Relaxed structures: GaBP2

Biaxial strain was applied to GaBP2 in the (001) plane. Positive strain is tensile. The atoms and the rest of the lattice relaxed, so that the only stress is the imposed one.

GaBP2 (P-4m2), relaxed in AM05 (VASP):
{"group": "P-4m2", "cell": {"a": 3.472, "c": 5.131}, "sites": [["B", "1a", 0, 0, 0], ["Ga", "1c", 0.5, 0.5, 0.5], ["P", "2g", 0, 0.5, 0.7909]]}

GaBP2 (P-4m2), +1% biaxial strain in the (001) plane, relaxed in PBEsol (Quantum ESPRESSO):
{"group": "P-4m2", "cell": {"a": 3.507, "c": 5.102}, "sites": [["B", "1a", 0, 0, 0], ["Ga", "1c", 0.5, 0.5, 0.5], ["P", "2g", 0, 0.5, 0.7907]]}

GaBP2 (P-4m2), +1% biaxial strain in the (001) plane, relaxed in AM05 (VASP):
{"group": "P-4m2", "cell": {"a": 3.507, "c": 5.099}, "sites": [["B", "1a", 0, 0, 0], ["Ga", "1c", 0.5, 0.5, 0.5], ["P", "2g", 0, 0.5, 0.7905]]}

GaBP2 (P-4m2), +2% biaxial strain in the (001) plane, relaxed in PBEsol (Quantum ESPRESSO):
{"group": "P-4m2", "cell": {"a": 3.542, "c": 5.068}, "sites": [["B", "1a", 0, 0, 0], ["Ga", "1c", 0.5, 0.5, 0.5], ["P", "2g", 0, 0.5, 0.7903]]}

GaBP2 (P-4m2), +2% biaxial strain in the (001) plane, relaxed in AM05 (VASP):
{"group": "P-4m2", "cell": {"a": 3.542, "c": 5.067}, "sites": [["B", "1a", 0, 0, 0], ["Ga", "1c", 0.5, 0.5, 0.5], ["P", "2g", 0, 0.5, 0.7901]]}

GaBP2 (P-4m2), +3% biaxial strain in the (001) plane, relaxed in PBEsol (Quantum ESPRESSO):
{"group": "P-4m2", "cell": {"a": 3.577, "c": 5.034}, "sites": [["B", "1a", 0, 0, 0], ["Ga", "1c", 0.5, 0.5, 0.5], ["P", "2g", 0, 0.5, 0.7899]]}

GaBP2 (P-4m2), +3% biaxial strain in the (001) plane, relaxed in AM05 (VASP):
{"group": "P-4m2", "cell": {"a": 3.577, "c": 5.033}, "sites": [["B", "1a", 0, 0, 0], ["Ga", "1c", 0.5, 0.5, 0.5], ["P", "2g", 0, 0.5, 0.7897]]}

GaBP2 (P-4m2), +3% biaxial strain in the (001) plane, other dimensions held, relaxed in PBEsol (Quantum ESPRESSO):
{"group": "P-4m2", "cell": {"a": 3.577, "c": 5.135}, "sites": [["B", "1a", 0, 0, 0], ["Ga", "1c", 0.5, 0.5, 0.5], ["P", "2g", 0, 0.5, 0.7897]]}

GaBP2 (P-4m2), +3% biaxial strain in the (001) plane, other dimensions held, relaxed in AM05 (VASP):
{"group": "P-4m2", "cell": {"a": 3.577, "c": 5.131}, "sites": [["B", "1a", 0, 0, 0], ["Ga", "1c", 0.5, 0.5, 0.5], ["P", "2g", 0, 0.5, 0.7896]]}
